Relaxed structures: MgCdSeTe

One point defect at a time was put into MgCdSeTe: Se vacancy; Cd vacancy; Xe interstitial. The perfect cell has 32 atoms. Its lattice was held, and the atoms relaxed.

A neutral Se vacancy in MgCdSeTe (Cc), 32-atom cell, relaxed in HSE06:
31
Lattice="8.8757 0 0.0043 -4.4227 8.8738 6.2731 -4.4227 -8.8738 6.2731" pbc="T T T"
Te 2.308 1.069 1.531
Se 6.853 1.096 1.683
Mg 2.63 3.411 2.884
Cd 2.391 -1.214 3.226
Mg -2.2 -1.015 3.165
Cd -1.434 3.11 3.652
Te 4.499 -5.607 4.704
Se 0.137 -5.525 4.72
Se 4.59 -1.099 4.738
Te 4.639 3.248 4.711
Te 0.075 -1.105 4.798
Cd -0.03 1.672 5.8
Cd -4.279 5.626 6.207
Mg 4.391 -7.9 6.296
Cd 0.321 -7.698 6.309
Mg 0.128 -3.465 6.327
Cd -4.278 -3.277 6.302
Mg 4.333 0.967 6.314
Mg -0.078 5.619 6.403
Se 2.154 1.104 7.68
Se -2.016 -3.343 7.809
Te -2.158 1.165 7.761
Te 2.273 5.537 7.832
Se -2.144 5.503 7.865
Te 2.39 -3.479 8.05
Mg 2.178 -0.96 9.278
Cd -1.956 -1.142 9.365
Cd -6.454 3.138 9.383
Mg -2.239 3.401 9.408
Te -4.36 -1.134 10.904
Se 0.183 -1.053 10.96

A neutral Se vacancy in MgCdSeTe (Cc), 32-atom cell, relaxed in PBEsol:
31
Lattice="8.8088 0 -0.0083 -4.3982 8.8055 6.2416 -4.3982 -8.8055 6.2416" pbc="T T T"
Te 2.294 1.055 1.531
Se 6.804 1.134 1.702
Mg 2.514 3.388 2.933
Mg -2.19 -1.012 3.14
Cd 2.375 -1.222 3.186
Cd -1.399 3.109 3.647
Te 4.473 -5.553 4.668
Se 0.119 -5.493 4.697
Se 4.543 -1.107 4.702
Te 4.636 3.231 4.655
Te 0.088 -1.076 4.776
Cd -0.017 1.672 5.773
Mg -0.106 5.418 6.241
Cd -4.257 5.572 6.18
Mg 4.341 -7.841 6.257
Cd 0.312 -7.632 6.301
Mg 0.115 -3.446 6.315
Cd -4.253 -3.252 6.277
Mg 4.29 0.965 6.258
Se 2.104 1.129 7.61
Te -2.127 1.152 7.697
Te 2.23 5.487 7.746
Se -2.031 -3.307 7.784
Se -2.132 5.465 7.797
Te 2.386 -3.462 8.024
Mg 2.152 -0.928 9.221
Cd -1.964 -1.124 9.319
Cd -6.415 3.14 9.327
Mg -2.24 3.384 9.348
Te -4.33 -1.111 10.862
Se 0.16 -1.056 10.895

A neutral Se vacancy in MgCdSeTe (Cc), 32-atom cell, relaxed in r2SCAN:
31
Lattice="8.8663 0 0.0063 -4.4165 8.8641 6.2699 -4.4165 -8.8641 6.2699" pbc="T T T"
Te 2.304 1.067 1.535
Se 6.85 1.102 1.696
Mg 2.61 3.408 2.896
Cd 2.388 -1.219 3.226
Mg -2.198 -1.015 3.162
Cd -1.407 3.109 3.662
Te 4.495 -5.6 4.703
Se 0.138 -5.516 4.72
Se 4.589 -1.097 4.736
Te 4.641 3.243 4.703
Te 0.075 -1.102 4.801
Cd -0.023 1.685 5.788
Cd -4.273 5.619 6.201
Mg 4.385 -7.892 6.298
Cd 0.327 -7.686 6.316
Mg 0.125 -3.465 6.33
Cd -4.273 -3.271 6.301
Mg 4.33 0.966 6.309
Mg -0.082 5.59 6.382
Se 2.149 1.102 7.669
Se -2.016 -3.343 7.81
Te -2.15 1.166 7.752
Te 2.267 5.529 7.824
Se -2.14 5.494 7.857
Te 2.389 -3.48 8.052
Mg 2.176 -0.954 9.275
Cd -1.951 -1.138 9.36
Cd -6.442 3.131 9.376
Mg -2.237 3.401 9.403
Te -4.353 -1.129 10.901
Se 0.186 -1.048 10.957

A neutral Cd vacancy in MgCdSeTe (Cc), 32-atom cell, relaxed in HSE06:
31
Lattice="8.8757 0 0.0043 -4.4227 8.8738 6.2731 -4.4227 -8.8738 6.2731" pbc="T T T"
Se 6.688 1.187 1.576
Te 1.91 0.715 2.152
Mg -2.181 -0.88 3.155
Cd -2.089 3.394 3.164
Mg 2.085 3.358 3.229
Te 0.526 -0.664 4.116
Se 0.145 -5.503 4.606
Se 4.714 -1.053 4.698
Te 4.451 3.253 4.712
Se 0.049 3.552 4.749
Te 4.551 -5.684 4.797
Cd 0.588 -7.737 5.891
Cd -4.136 -3.193 6.123
Cd 0.232 1.293 6.154
Mg -4.339 0.903 6.265
Mg -4.475 -7.979 6.416
Cd -4.12 5.53 6.359
Mg 0.065 -3.854 6.518
Mg -0.088 5.491 6.452
Te 2.364 -3.178 7.781
Te -2.028 1.089 7.849
Se 2.396 1.105 7.78
Se -2.05 -3.497 7.861
Te 2.328 5.665 7.857
Se -2.078 5.587 7.967
Cd -6.535 3.276 9.318
Mg -2.102 3.486 9.341
Cd -1.943 -1.27 9.407
Mg 2.127 -0.883 9.39
Te -4.397 -1.212 10.9
Se 0.16 -1.112 11.045

A neutral Cd vacancy in MgCdSeTe (Cc), 32-atom cell, relaxed in PBEsol:
31
Lattice="8.8088 0 -0.0083 -4.3982 8.8055 6.2416 -4.3982 -8.8055 6.2416" pbc="T T T"
Se 6.632 1.19 1.579
Te 1.939 0.603 2.187
Cd -2.094 3.385 3.139
Mg -2.211 -0.88 3.162
Mg 2.066 3.299 3.17
Te 0.478 -0.716 4.164
Se 0.139 -5.444 4.542
Se 4.556 -1.08 4.612
Te 4.414 3.231 4.681
Se 0.036 3.522 4.705
Te 4.528 -5.655 4.785
Cd 0.613 -7.641 5.833
Cd -4.091 -3.17 6.099
Cd 0.208 1.292 6.115
Mg -4.329 0.868 6.218
Cd -4.08 5.472 6.339
Mg -4.429 -7.948 6.426
Mg 0.086 -3.705 6.384
Mg -0.106 5.45 6.417
Te 2.372 -3.14 7.733
Se 2.352 1.122 7.717
Se -2.022 -3.454 7.797
Te -2.024 1.062 7.799
Te 2.313 5.622 7.799
Se -2.074 5.607 7.965
Mg 2.083 -0.852 9.333
Cd -6.508 3.26 9.273
Mg -2.082 3.463 9.278
Cd -1.94 -1.273 9.36
Te -4.369 -1.185 10.842
Se 0.137 -1.132 10.995

A neutral Cd vacancy in MgCdSeTe (Cc), 32-atom cell, relaxed in r2SCAN:
31
Lattice="8.8663 0 0.0063 -4.4165 8.8641 6.2699 -4.4165 -8.8641 6.2699" pbc="T T T"
Se 6.685 1.187 1.586
Te 1.941 0.71 2.122
Mg -2.161 -0.877 3.16
Cd -2.086 3.398 3.163
Mg 2.087 3.354 3.215
Te 0.558 -0.681 4.118
Se 0.138 -5.5 4.609
Se 4.712 -1.049 4.685
Te 4.446 3.251 4.712
Se 0.056 3.551 4.742
Te 4.548 -5.681 4.799
Cd 0.553 -7.73 5.928
Cd -4.133 -3.186 6.114
Cd 0.239 1.287 6.142
Mg -4.335 0.899 6.259
Mg -4.473 -7.975 6.41
Cd -4.103 5.522 6.362
Mg 0.057 -3.831 6.501
Mg -0.086 5.479 6.452
Te 2.358 -3.166 7.772
Te -2.021 1.083 7.842
Se 2.398 1.105 7.776
Se -2.052 -3.487 7.854
Te 2.331 5.663 7.853
Se -2.066 5.576 7.977
Cd -6.526 3.275 9.31
Mg -2.105 3.473 9.347
Cd -1.952 -1.269 9.412
Mg 2.114 -0.877 9.387
Te -4.406 -1.207 10.906
Se 0.155 -1.116 11.044

A neutral Xe interstitial in MgCdSeTe (Cc), 32-atom cell, relaxed in HSE06:
33
Lattice="8.8757 0 0.0043 -4.4227 8.8738 6.2731 -4.4227 -8.8738 6.2731" pbc="T T T"
Se 6.956 1.194 1.557
Te 2.522 0.846 1.978
Mg 6.636 -0.89 3.103
Cd -2.112 3.328 3.142
Mg 2.139 3.297 3.162
Cd 2.381 -1.527 3.366
Te 4.06 -5.649 4.34
Se 0.025 -5.702 4.5
Se 0.081 3.411 4.692
Te 4.427 3.469 4.737
Te -0.048 -1.311 4.784
Se 4.618 -1.145 4.766
Mg 4.227 1.016 6.133
Mg -0.273 -3.78 6.154
Cd 4.36 -3.379 6.165
Cd 0.093 1.172 6.179
Mg 0.027 5.527 6.187
Cd -4.33 5.925 6.214
Cd 0.189 -7.673 6.446
Mg -3.972 -7.276 6.559
Se -2.547 -4.89 6.973
Te -2.324 1.227 7.614
Se -2.107 5.609 7.649
Se 2.237 1.094 7.749
Te 2.097 -3.244 7.798
Te 2.248 5.661 7.837
Xe -1.425 -2.278 8.717
Mg -2.577 3.551 8.998
Mg -6.632 -0.868 9.409
Cd 2.193 3.249 9.355
Cd -1.794 0.452 10.29
Te -4.246 -0.988 10.931
Se 0.441 -0.574 11.291

A neutral Xe interstitial in MgCdSeTe (Cc), 32-atom cell, relaxed in PBEsol:
33
Lattice="8.8088 0 -0.0083 -4.3982 8.8055 6.2416 -4.3982 -8.8055 6.2416" pbc="T T T"
Se 6.914 1.203 1.516
Te 2.559 0.833 1.99
Mg 6.578 -0.862 3.065
Cd -2.105 3.302 3.116
Mg 2.132 3.294 3.148
Cd 2.371 -1.539 3.357
Te 3.981 -5.592 4.306
Se -0.004 -5.685 4.468
Te -0.038 -1.296 4.75
Se 4.586 -1.157 4.74
Se 0.064 3.367 4.658
Te 4.412 3.468 4.716
Mg -0.273 -3.754 6.121
Cd 4.317 -3.361 6.133
Mg 4.149 1.009 6.07
Cd 0.071 1.158 6.139
Mg 0.029 5.476 6.146
Cd -4.313 5.898 6.188
Cd 0.193 -7.626 6.387
Mg -3.92 -7.212 6.54
Se -2.536 -4.874 6.92
Te -2.326 1.168 7.557
Se -2.102 5.585 7.595
Te 2.075 -3.217 7.749
Se 2.185 1.106 7.707
Te 2.235 5.605 7.804
Xe -1.412 -2.268 8.679
Mg -2.623 3.513 8.896
Cd 2.125 3.222 9.322
Mg -6.603 -0.857 9.369
Cd -1.797 0.503 10.25
Te -4.202 -0.988 10.849
Se 0.416 -0.559 11.237

A neutral Xe interstitial in MgCdSeTe (Cc), 32-atom cell, relaxed in r2SCAN:
33
Lattice="8.8663 0 0.0063 -4.4165 8.8641 6.2699 -4.4165 -8.8641 6.2699" pbc="T T T"
Se 6.962 1.194 1.553
Te 2.529 0.821 1.992
Mg 6.633 -0.884 3.099
Cd -2.106 3.32 3.143
Mg 2.14 3.279 3.162
Cd 2.392 -1.556 3.383
Te 4.039 -5.63 4.333
Se 0.024 -5.698 4.494
Se 0.086 3.408 4.689
Te 4.424 3.472 4.736
Te -0.044 -1.318 4.782
Se 4.629 -1.144 4.771
Mg 4.214 1.017 6.126
Mg -0.27 -3.785 6.159
Cd 4.366 -3.375 6.17
Cd 0.09 1.166 6.173
Mg 0.025 5.518 6.182
Cd -4.33 5.934 6.201
Cd 0.193 -7.661 6.448
Mg -3.952 -7.261 6.557
Se -2.541 -4.899 6.973
Te -2.328 1.224 7.601
Se -2.107 5.605 7.634
Se 2.232 1.093 7.746
Te 2.102 -3.241 7.8
Te 2.245 5.655 7.834
Xe -1.434 -2.268 8.716
Mg -2.588 3.553 8.978
Mg -6.621 -0.863 9.405
Cd 2.182 3.246 9.357
Cd -1.797 0.478 10.295
Te -4.241 -0.985 10.927
Se 0.449 -0.558 11.285
